BiP3S2Te4 (R3m)

BiP3S2Te4 was modelled from BiSb3S2Te4 (R3m; itself made from BiSb3Te6 by substitution) by replacing Sb by P.

Our DFT code relaxed the cell in r2SCAN+D3(BJ), with our DFT code's soft PAW datasets, plane waves to 500 eV, Gaussian smearing of 0.02 eV. A copy was also relaxed with the hybrid HSE06+D3(BJ) (our DFT code) and rVV10 (our DFT code).

Computing times, on virtual CPUs of a shared AMD EPYC server
Method | k-points | One run
r2SCAN+D3(BJ) (our DFT code) | 8×8×8 | 2.8 min on 1 CPU
rVV10 (our DFT code) | 8×8×8 | 1.9 min on 1 CPU
r2SCAN+D3(BJ)-ATM (our DFT code) | 8×8×8 | 1.7 min on 1 CPU
TASK (VASP) | 8×8×8 | not given
HISS (our DFT code) | 5×5×5 | 74 s on 4 CPUs
HSE06+D3(BJ) (our DFT code) | 4×4×4 | 85 s on 2 CPUs
One run is the wall time to compute the 10-atom cell from scratch, at fixed geometry with those k-points, plus any analysis of its bands, orbitals and charges, which differs between methods. Semilocal runs correct the energies, forces and stresses of HSE06+D3(BJ) (our DFT code) for a coarse k-mesh, and a single run's time leaves them out.

A machine-learned potential finds that this structure, once disturbed, distorts and gains at least 38 meV per atom. Spin-orbit coupling is left out of the properties listed below, though the crystal holds Bi and Te. The formation energy's elemental references include orthorhombic P and the S8 molecule. HSE06+D3(BJ) (our DFT code): In tests on layered crystals, this functional made a layer's own lattice about 1% too small, and put the layers about 3% too close. The HSE06+D3(BJ) k-mesh is coarse, which can put its gap about 0.05 eV off.

The crystal is trigonal (R3m). Its primitive cell in extended XYZ format, in Å:
10
Lattice="-1.9479 3.3739 0 1.9479 3.3739 0 -1.9479 -1.1246 -18.8265" pbc="T T T"
S 0 2.249 -12.887
S 0 4.499 -3.097
P 0 2.249 -1.964
P -1.948 3.374 -17.269
P 0 2.249 -7.286
Te -1.948 1.125 -15.712
Te -1.948 3.374 -5.786
Te -1.948 3.374 -0.271
Te 0 4.499 -9.104
Bi -1.948 3.374 -11.342

Method | Band gap (eV) | Formation energy (eV/atom) | Volume per atom (Å³) | Highest TO phonon at Γ (cm⁻¹)
r2SCAN+D3(BJ) | 0.14 | 0.079 | 24.75 | 304
HSE06+D3(BJ) | 0.20 | 0.065 | 23.00 | n/a
rVV10 | 0.07 | 0.057 | 25.85 | 269

The r2SCAN+D3(BJ) gap is so narrow that the bands may be crossed or inverted.

At 0 K, r2SCAN+D3(BJ) finds it unstable, with imaginary vibration at the zone centre (down to 195i cm⁻¹). In r2SCAN+D3(BJ) it is unstable against its elements.